Tetragonal Li5PO from first principles

Li5PO was derived from Li5PS (P4/mmm) by replacing S by O.

Method
Structure relaxed by HSE06 in the program VASP. Also run on that structure: RPA@r2SCAN (VASP). Relaxed separately: r2SCAN (VASP).

Computing times, on virtual CPUs of a shared AMD EPYC server
Method | k-points | One run
HSE06 (VASP) | 6×6×4 | not given
r2SCAN (VASP) | 6×6×4 | not given
MS2 (GPAW) | 6×6×4 | 1.9 min on 2 CPUs
r2SCAN0 (VASP) | 4×4×2 | not given
RPA@r2SCAN (VASP) | n/a | not given
One run is the wall time to compute the 7-atom cell from scratch, at fixed geometry with those k-points, plus any analysis of its bands, orbitals and charges, which differs between methods. Semilocal runs correct the energies, forces and stresses of HSE06 (VASP) for a coarse k-mesh, and a single run's time leaves them out. The RPA's time for a cell covers about twenty starts of its program, on the primitive cell and several k-meshes, which count as one run.

The formation energy's elemental references include orthorhombic P. The RPA's numerical error is about 5 meV per atom in a crystal with a clear gap and 15 in one without, or at times three times that, so it doesn't resolve smaller differences.

Properties
Property | HSE06 | r2SCAN | RPA@r2SCAN
Band gap (eV) | 1.26 | 0.98 | n/a
Formation energy (eV/atom) | −1.093 | −1.168 | −1.166
Volume per atom (Å³) | 10.93 | 10.94 | n/a
Harmonic-mean electron mass (m_e) | 0.473 | 0.495 | n/a
Harmonic-mean hole mass (m_e) | 0.37 | 0.39 | n/a

In HSE06 the gap is indirect; the valence edge is mainly P p; the conduction edge is mainly Li s, Li p and O s. r2SCAN0 typically makes a semiconductor's gap 0.7 eV too wide. The hybrid r2SCAN0 in the program VASP disagrees on the band gap, giving 2.18 eV. Local-orbital PBEsol+D3(BJ) in the program PySCF disagrees on the band gap, giving 0.30 eV.

Stability
At 0 K, PBEsol in the program VASP finds it unstable against strain.

Structure
data_Li5PO
_symmetry_space_group_name_H-M 'P4/mmm'
_symmetry_Int_Tables_number 123
_cell_length_a 3.704
_cell_length_b 3.704
_cell_length_c 5.578
_cell_angle_alpha 90
_cell_angle_beta 90
_cell_angle_gamma 90
loop_
_atom_site_label
_atom_site_fract_x
_atom_site_fract_y
_atom_site_fract_z
Li1 0 0 0
Li2 0 0.5 0.2997
P1 0.5 0.5 0
O1 0 0 0.5